Rb2MnBr2Cl2 (Cmm2)

This crystal was modelled from Rb2MnBr4 (I4/mmm) by making a 2 + 2 superlattice of Br and Cl (110) planes.

How was it computed?
The geometry is from PBEsol (VASP, 500 eV cutoff) under symmetry constraints. Single-point runs followed with the hybrid HSE06 (our DFT code). Values from the machine-learned potential PET-OMat-S follow a separate relaxation.

Computing times, on virtual CPUs of a shared AMD EPYC server
Method | k-points | One run
PBEsol (VASP) | 4×4×4 | not given
MGGAC (VASP) | 4×4×4 | not given
r2SCAN (our DFT code) | 4×4×4 | 75 s on 2 CPUs
HSE06 (our DFT code) | 2×2×2 | 68 s on 2 CPUs
DD-r2SCANH (our DFT code) | 2×2×2 | 2.3 min on 2 CPUs
PET-OMat-S | n/a | under 1 s on 1 CPU
PBEsol+DMFT (w2dynamics) | 6×6×6 | not given
One run is the wall time to compute the 14-atom cell from scratch, at fixed geometry with those k-points, plus any analysis of its bands, orbitals and charges, which differs between methods. One run of DD-r2SCANH (our DFT code) leaves out the run for its permittivity. DMFT's k-points and times are for primitive cells, which can have fewer atoms, and one run covers its bands and all the iterations of its loop.

The formation energy's elemental references include the Br2 molecule and antiferromagnetic fcc Mn. Bulk Rb2MnBr2Cl2 (2 + 2 superlattice) was computed with parallel spins. At its relaxed geometry under PBEsol, one antiparallel start ends about 95 meV per magnetic atom lower, so the moment, gap and stability given are not the ground state's.

Where are the atoms?
Orthorhombic, Cmm2 (No. 35), with a = 7.260 Å, b = 16.368 Å, c = 7.304 Å
Mn 2a (0, 0, 0.013), 2b (0, 1/2, 0.486)
Cl 4d (0.246, 0, 0.251), 4e (0, 0.3488, 0.482)
Br 4d (0.249, 0, 0.749), 4e (0, 0.1609, 0.009)
Rb 4e (0, 0.3640, 0.014), 4e (0, 0.1443, 0.495)

What does the calculation predict?
Property | PBEsol | HSE06 | PET-OMat-S
Band gap (eV) | 0.82 | 3.77 | n/a
Formation energy (eV/atom) | −1.531 | n/a | −1.630
Spin moment per atom (μB) | 0.71 | 0.71 | n/a
Volume per atom (Å³) | 31.00 | n/a | 33.29

In PBEsol the valence edge is mainly Mn d and Br p; the conduction edge is mainly Mn d. The hybrid DD-r2SCANH in our DFT code disagrees on the band gap, giving 5.66 eV. Dynamical mean-field theory (PBEsol+DMFT in w2dynamics; U = 6.8 eV and J = 0.76 eV on Mn d; a static U of 3 eV on Br p and 4 eV on Cl p) describes the paramagnet at 600 K. Such results depend on U and J, and a gap is typically 0.6 eV off. The paramagnet is an insulator, whose states are 35% Mn d just below the gap and 29% just above. It has a gap of about 4.2 eV and unscreened d moments of up to 4.8 μB.

What has been measured?
A sample of this composition has been made, with a cell that fits I4/mmm (Witteveen, 1973).

What is known of its stability?
At 0 K, PBEsol in our DFT code finds no imaginary vibration at the zone centre.